Crystal record: MnFe3Pt2Ni2 (Amm2)

The starting structure is that of Fe3Pt (P4/mmm), with 1/6 of the Fe replaced by Mn and 1/3 of the Fe replaced by Ni in one ordered arrangement.

The geometry is from PBEsol (VASP, 500 eV cutoff) under symmetry constraints. Single-point runs followed with LAK (VASP).

Computing times, on virtual CPUs of a shared server
Method | k-points | Work | Runs | Total CPU time
PBEsol (VASP) | 9×5×5 or 11×8×8 | 4 cells of 8 to 16 atoms, relaxed | 34 | 11 h
LAK (VASP) | 9×5×5 or 11×8×8 | 4 cells of 8 to 16 atoms, fixed geometry | 22 | 8.8 h
This crystal was computed as one of a series. A total includes any relaxation, mostly from another method's geometry, and further runs for band edges, spin states, other properties or references, whose cells and meshes can differ.

The formation energy's elemental references include antiferromagnetic fcc Mn. The density of states is a broadened average over interpolated bands, and can be 20% or more from the value at the Fermi level itself. Bulk MnFe3Pt2Ni2 was computed with parallel spins. At its relaxed geometry under PBEsol, one antiparallel start ends about 25 meV per magnetic atom higher, and no other order was tried. The k-mesh alone can make changes of about 3% in the density of states, so its trend here is hardly resolved.

The crystal is orthorhombic (Amm2). Its primitive cell in JSON:
{"lattice_angstrom": [[3.7173, 0.0, 0.0], [0.0, 3.6635, 3.6329], [0.0, -3.6635, 3.6329]], "species": ["Mn", "Fe", "Fe", "Fe", "Ni", "Ni", "Pt", "Pt"], "fractional": [[0.5, 0.0073, 0.0073], [0.0, 0.7375, 0.258], [0.0, 0.7461, 0.7461], [0.0, 0.258, 0.7375], [0.5, 0.4998, 0.4998], [0.0, 0.248, 0.248], [0.5, 0.5029, 0.0005], [0.5, 0.0005, 0.5029]]}

Method | Formation energy (eV/atom) | Spin moment per atom (μB) | Volume per atom (Å³) | Density of states within 0.4 eV of E_F (states/eV per atom)
PBEsol | −0.084 | 1.70 | 12.37 | 1.04
LAK | n/a | 1.91 | n/a | 0.51

It has no band gap in PBEsol, and the states at the Fermi level are mainly Fe d and Ni d. The machine-learned potential SevenNet-0 has no result, as it relaxes the crystal to another structure.